Relaxed structures: NiFe

A uniaxial stress strained NiFe along [001]. Positive strain is tensile. The atoms and the rest of the lattice relaxed, so that the only stress is the imposed one.

NiFe (P4/mmm), -1.5% uniaxial strain along [001], spin-polarized, relaxed in PBE (VASP):
{"group": "P4/mmm", "cell": {"a": 2.528, "c": 3.519}, "sites": [["Fe", "1d", 0.5, 0.5, 0.5], ["Ni", "1a", 0, 0, 0]]}
